Computed properties of Mn3PbGe2 (P6/mmm)

This crystal was modelled from Mn3SnGe2 (P6/mmm) by replacing Sn by Pb.

How was it computed?
VASP relaxed the cell in PBEsol, with PBE PAW potentials (Mn_pv, Ge_d, Pb_d), a 500 eV cutoff, Gaussian smearing of 0.1 eV. That geometry also served for the hybrid HSE06 (our DFT code).

Computing times, on virtual CPUs of a shared AMD EPYC server
Method | k-points | One run
PBEsol (VASP) | 8×8×10 | not given
rMGGAC (VASP) | 8×8×10 | not given
HSE06 (our DFT code) | 7×7×8 | 66 s on 8 CPUs
HSE03 (our DFT code) | 7×7×8 | 62 s on 8 CPUs
PBEsol+DMFT (w2dynamics) | 14×12×12 | not given
One run is the wall time to compute the 6-atom cell from scratch, at fixed geometry with those k-points, plus any analysis of its bands, orbitals and charges, which differs between methods. DMFT's k-points and times are for primitive cells, which can have fewer atoms, and one run covers its bands and all the iterations of its loop.

The formation energy's elemental references include antiferromagnetic fcc Mn. The anisotropy is the energy with the spins across an axis, as a mean over such directions, less that with them along it. Here that axis is the crystal's main axis of symmetry. It is the spin-orbit part alone, with no dipolar or shape energy, for a perfectly ordered crystal at 0 K, from the magnetic force theorem on a finer k-mesh than the one listed (in the first method, 14×14×17). In tests on 17 metals, PBEsol gave the measured sign for 16, but came within a factor of two for only 10. HSE06 tends to make a metal's bands too wide and its moments too large, so a GGA is often nearer to measurement. Bulk Mn3PbGe2 was computed with parallel spins. At its relaxed geometry under PBEsol, the lower of two antiparallel starts ends about 40 meV per magnetic atom higher, and no other order was tried.

Where are the atoms?
Hexagonal, P6/mmm (No. 191), with a = 5.306 Å, c = 3.884 Å
Mn 3f (0, 1/2, 0)
Ge 2d (1/3, 2/3, 1/2)
Pb 1a (0, 0, 0)

What does the calculation predict?
Property | Method and value
Formation energy (eV/atom) | PBEsol gives −0.022
Spin moment per atom (μB) | PBEsol gives 0.95, HSE06 gives 1.49
Volume per atom (Å³) | PBEsol gives 15.78
Magnetocrystalline anisotropy (positive for an easy axis), in meV/atom | PBEsol gives −0.089

It has no band gap in PBEsol, and the states at the Fermi level are mainly Mn d. It has none in HSE06 or HSE03 either. In our DFT code, PBEsol gives a magnetocrystalline anisotropy (positive for an easy axis) of −0.109 meV/atom. With levels on about a quarter more k-points along each axis than its usual fine mesh, PBEsol gives a magnetocrystalline anisotropy (positive for an easy axis) of −0.101 meV/atom. The machine-learned potential SevenNet-0 disagrees on the volume per atom, giving 17.05 Å³. LDA in our DFT code disagrees on the magnetocrystalline anisotropy (positive for an easy axis), giving −0.153 meV/atom. r2SCAN in our DFT code has no result, as it relaxes the crystal to another structure. Dynamical mean-field theory (PBEsol+DMFT in w2dynamics; U = 6 eV and J = 0.76 eV on Mn d) describes the paramagnet at 600 K. Such results depend on U and J. The paramagnet is a bad metal, in which d electrons of Mn scatter too strongly to form quasiparticles, so it has no mass enhancement. It has unscreened d moments of up to 2.0 μB.

What is known of its stability?
At 0 K, PBEsol in our DFT code finds no imaginary vibration at the zone centre, though the machine-learned potential SevenNet-0 finds it unstable, with imaginary vibration in a supercell of 48 atoms (down to 49i cm⁻¹).